Relaxed structures: WN

The amount of La in WN was varied, by putting it in place of one W atom in cells of 36, 16 and 8 atoms. In each cell the atoms and the lattice relaxed.

La substituting for W in WN (P-6m2), 5.56% La, relaxed in r2SCAN (our DFT code):
{"group": "R3m", "cell": {"a": 8.672, "c": 18.247}, "sites": [["La", "3a", 0, 0, 0.0011], ["N", "9b", 0.2183, 0.4367, 0.9052], ["N", "9b", 0.2203, 0.4406, 0.0975], ["N", "9b", 0.2207, 0.1103, 0.5771], ["N", "9b", 0.2214, 0.4427, 0.7661], ["N", "9b", 0.2218, 0.1109, 0.9006], ["N", "9b", 0.2219, 0.4439, 0.4208], ["W", "3a", 0, 0, 0.17], ["W", "3a", 0, 0, 0.36], ["W", "3a", 0, 0, 0.5062], ["W", "3a", 0, 0, 0.6695], ["W", "3a", 0, 0, 0.8288], ["W", "18c", 0.0007, 0.3306, 0.8324], ["W", "18c", 0.0153, 0.3046, 0.328]]}

La substituting for W in WN (P-6m2), 5.56% La, relaxed in PBEsol (our DFT code):
{"group": "R3m", "cell": {"a": 8.611, "c": 17.696}, "sites": [["La", "3a", 0, 0, 0.0035], ["N", "9b", 0.2156, 0.4312, 0.5757], ["N", "9b", 0.2194, 0.4389, 0.7643], ["N", "9b", 0.2194, 0.1097, 0.5714], ["N", "9b", 0.2195, 0.439, 0.0839], ["N", "9b", 0.2208, 0.1104, 0.252], ["N", "9b", 0.2219, 0.1109, 0.7545], ["W", "3a", 0, 0, 0.1734], ["W", "3a", 0, 0, 0.3401], ["W", "3a", 0, 0, 0.4982], ["W", "3a", 0, 0, 0.6769], ["W", "3a", 0, 0, 0.8363], ["W", "18c", 0.0014, 0.3343, 0.1655], ["W", "18c", 0.0215, 0.3375, 0.3289]]}

La substituting for W in WN (P-6m2), 5.56% La, relaxed in HSE06 (our DFT code):
{"group": "R3m", "cell": {"a": 8.631, "c": 18.202}, "sites": [["La", "3a", 0, 0, 0.0011], ["N", "9b", 0.2178, 0.4356, 0.9047], ["N", "9b", 0.2207, 0.4415, 0.0978], ["N", "9b", 0.221, 0.1105, 0.5764], ["N", "9b", 0.2217, 0.4433, 0.7664], ["N", "9b", 0.222, 0.444, 0.4221], ["N", "9b", 0.222, 0.111, 0.9007], ["W", "3a", 0, 0, 0.17], ["W", "3a", 0, 0, 0.3597], ["W", "3a", 0, 0, 0.5058], ["W", "3a", 0, 0, 0.6669], ["W", "3a", 0, 0, 0.8291], ["W", "18c", 0.0007, 0.3304, 0.8325], ["W", "18c", 0.0164, 0.305, 0.328]]}

La substituting for W in WN (P-6m2), 12.5% La, relaxed in r2SCAN (our DFT code):
{"group": "P-6m2", "cell": {"a": 5.857, "c": 5.949}, "sites": [["La", "1a", 0, 0, 0], ["N", "2i", "2/3", "1/3", 0.2616], ["N", "6n", 0.1757, 0.3514, 0.2806], ["W", "1b", 0, 0, 0.5], ["W", "3j", 0.5111, 0.0222, 0], ["W", "3k", 0.0025, 0.5013, 0.5]]}

La substituting for W in WN (P-6m2), 12.5% La, relaxed in PBEsol (our DFT code):
{"group": "P-6m2", "cell": {"a": 5.843, "c": 5.853}, "sites": [["La", "1a", 0, 0, 0], ["N", "2i", "2/3", "1/3", 0.2461], ["N", "6n", 0.1767, 0.3534, 0.2766], ["W", "1b", 0, 0, 0.5], ["W", "3j", 0.5043, 0.0086, 0], ["W", "3k", 0.5004, 0.0007, 0.5]]}

La substituting for W in WN (P-6m2), 12.5% La, relaxed in HSE06 (our DFT code):
{"group": "P-6m2", "cell": {"a": 5.837, "c": 5.894}, "sites": [["La", "1a", 0, 0, 0], ["N", "2i", "2/3", "1/3", 0.2609], ["N", "6n", 0.1761, 0.3522, 0.2792], ["W", "1b", 0, 0, 0.5], ["W", "3j", 0.5102, 0.0205, 0], ["W", "3k", 0.0024, 0.5012, 0.5]]}

La substituting for W in WN (P-6m2), 25% La, relaxed in r2SCAN (our DFT code):
8
Lattice="-1.5523 -2.6886 -3.0183 1.5523 2.6886 -3.0183 6.0189 0.1099 0" pbc="T T T"
N 4.351 -0.72 -4.527
N 1.548 -0.894 -4.259
W 1.571 -2.549 -3.018
W 2.993 -0.086 -3.018
W 5.994 0.124 -3.018
La 1.656 2.628 -3.018
N 1.548 -0.894 -1.777
N 4.351 -0.72 -1.509

La substituting for W in WN (P-6m2), 25% La, relaxed in PBEsol (our DFT code):
8
Lattice="-1.5339 -2.6568 -2.9869 1.5339 2.6568 -2.9869 5.99 0.0841 0" pbc="T T T"
N 4.338 -0.734 -4.48
N 1.548 -0.894 -4.229
W 1.561 -2.548 -2.987
W 2.987 -0.077 -2.987
W 5.961 0.101 -2.987
La 1.63 2.601 -2.987
N 1.548 -0.894 -1.744
N 4.338 -0.734 -1.493

La substituting for W in WN (P-6m2), 25% La, relaxed in WC (Quantum ESPRESSO):
8
Lattice="-1.5391 -2.6657 -2.9964 1.5391 2.6657 -2.9964 6.0125 0.083 0" pbc="T T T"
N 4.356 -0.738 -4.495
N 1.553 -0.896 -4.246
W 1.568 -2.558 -2.996
W 2.999 -0.079 -2.996
W 5.982 0.101 -2.996
La 1.636 2.61 -2.996
N 1.553 -0.896 -1.747
N 4.356 -0.738 -1.498

La substituting for W in WN (P-6m2), 25% La, relaxed in HSE06 (our DFT code):
8
Lattice="-1.543 -2.6726 -2.9936 1.543 2.6726 -2.9936 5.9974 0.1009 0" pbc="T T T"
N 4.341 -0.725 -4.49
N 1.547 -0.893 -4.231
W 1.563 -2.54 -2.994
W 2.982 -0.084 -2.994
W 5.971 0.116 -2.994
La 1.639 2.617 -2.994
N 1.547 -0.893 -1.757
N 4.341 -0.725 -1.497
